Computed properties of TaV2RuCN3 (P3m1)

TaV2RuCN3 was built from TaMo3CN3 (P3m1; itself made from MoN by substitution) by replacing 66.7% of the Mo by W in an ordered pattern, then replacing W by V, then replacing Mo by Ru.

Our DFT code relaxed the cell in PBE, with our DFT code's soft PAW datasets, plane waves to 420 eV, Gaussian smearing of 0.1 eV. A copy was also relaxed with the machine-learned potential PET-OMAD-S.

Computing times, on virtual CPUs of a shared Intel Xeon (Granite Rapids) server
Method | k-points | One run
PBE (our DFT code) | 15×15×4 | 80 s on 1 CPU
r2SCAN+rVV10 (VASP) | 15×15×4 | not given
PET-OMAD-S | n/a | under 1 s on 1 CPU
One run is the wall time to compute the 8-atom cell from scratch, at fixed geometry with those k-points, plus any analysis of its bands, orbitals and charges, which differs between methods.

The density of states is a broadened average over interpolated bands, and can be 20% or more from the value at the Fermi level itself. The formation energy's elemental references include diamond-cubic C.

The crystal is trigonal (P3m1). Its primitive cell in POSCAR format:
TaV2RuCN3
1.0
1.432 -2.4802 0
1.432 2.4802 0
0 0 10.9054
C N V Ru Ta
1 3 2 1 1
Direct
0 0 0.8632
0.6667 0.3333 0.368
0 0 0.6283
0.6667 0.3333 0.1375
0.3333 0.6667 0.2588
0.3333 0.6667 0.7427
0.3333 0.6667 0.5013
0.3333 0.6667 0.0001

At 0 K, PET-OMAD-S finds no imaginary vibration in a supercell of 32 atoms.

Property | PBE | PET-OMAD-S
Formation energy (eV/atom) | −0.423 | −0.638
Volume per atom (Å³) | 9.68 | 9.37
Bulk modulus (GPa) | n/a | 308
Density of states at E_F (states/eV per atom) | 0.60 | n/a

It has no band gap in PBE, and the states at the Fermi level are mainly Ru d and V d.